Relaxed structures: MgAg

In MgAg, a fraction x of the Mg atoms was replaced by Li. Every composition used one cell of 6 atoms with 3 of these sites, and the atoms and the lattice relaxed.

MgAg (R-3m), relaxed in PBEsol (VASP):
{"group": "R-3m", "cell": {"a": 4.638, "c": 5.688}, "sites": [["Ag", "3a", 0, 0, 0], ["Mg", "3b", 0, 0, 0.5]]}

MgAg (R-3m), relaxed in LDA (GPAW):
{"group": "R-3m", "cell": {"a": 4.574, "c": 5.605}, "sites": [["Ag", "3a", 0, 0, 0], ["Mg", "3b", 0, 0, 0.5]]}

MgAg (R-3m), relaxed in PBE+D4 (CP2K):
{"group": "R-3m", "cell": {"a": 4.684, "c": 5.748}, "sites": [["Ag", "3a", 0, 0, 0], ["Mg", "3b", 0, 0, 0.5]]}

LiMg2Ag3 (P-3m1), relaxed in PBEsol (VASP):
{"group": "P-3m1", "cell": {"a": 4.569, "c": 5.621}, "sites": [["Ag", "1a", 0, 0, 0], ["Ag", "2d", "1/3", "2/3", 0.6615], ["Li", "1b", 0, 0, 0.5], ["Mg", "2d", "1/3", "2/3", 0.1693]]}

LiMg2Ag3 (P-3m1), relaxed in LDA (GPAW):
{"group": "P-3m1", "cell": {"a": 4.502, "c": 5.536}, "sites": [["Ag", "1a", 0, 0, 0], ["Ag", "2d", "1/3", "2/3", 0.6621], ["Li", "1b", 0, 0, 0.5], ["Mg", "2d", "1/3", "2/3", 0.1703]]}

LiMg2Ag3 (P-3m1), relaxed in PBE+D4 (CP2K):
{"group": "P-3m1", "cell": {"a": 4.613, "c": 5.675}, "sites": [["Ag", "1a", 0, 0, 0], ["Ag", "2d", "1/3", "2/3", 0.6547], ["Li", "1b", 0, 0, 0.5], ["Mg", "2d", "1/3", "2/3", 0.1608]]}

Li2MgAg3 (P-3m1), relaxed in PBEsol (VASP):
{"group": "P-3m1", "cell": {"a": 4.493, "c": 5.503}, "sites": [["Ag", "1a", 0, 0, 0], ["Ag", "2d", "1/3", "2/3", 0.6849], ["Li", "2d", "1/3", "2/3", 0.1742], ["Mg", "1b", 0, 0, 0.5]]}

Li2MgAg3 (P-3m1), relaxed in PBE+D4 (CP2K):
{"group": "P-3m1", "cell": {"a": 4.527, "c": 5.557}, "sites": [["Ag", "1a", 0, 0, 0], ["Ag", "2d", "1/3", "2/3", 0.6891], ["Li", "2d", "1/3", "2/3", 0.1766], ["Mg", "1b", 0, 0, 0.5]]}

LiAg (R-3m), relaxed in LDA (GPAW):
{"group": "R-3m", "cell": {"a": 4.322, "c": 5.305}, "sites": [["Ag", "3a", 0, 0, 0], ["Li", "3b", 0, 0, 0.5]]}

LiAg (R-3m), relaxed in PBE+D4 (CP2K):
{"group": "R-3m", "cell": {"a": 4.421, "c": 5.424}, "sites": [["Ag", "3a", 0, 0, 0], ["Li", "3b", 0, 0, 0.5]]}
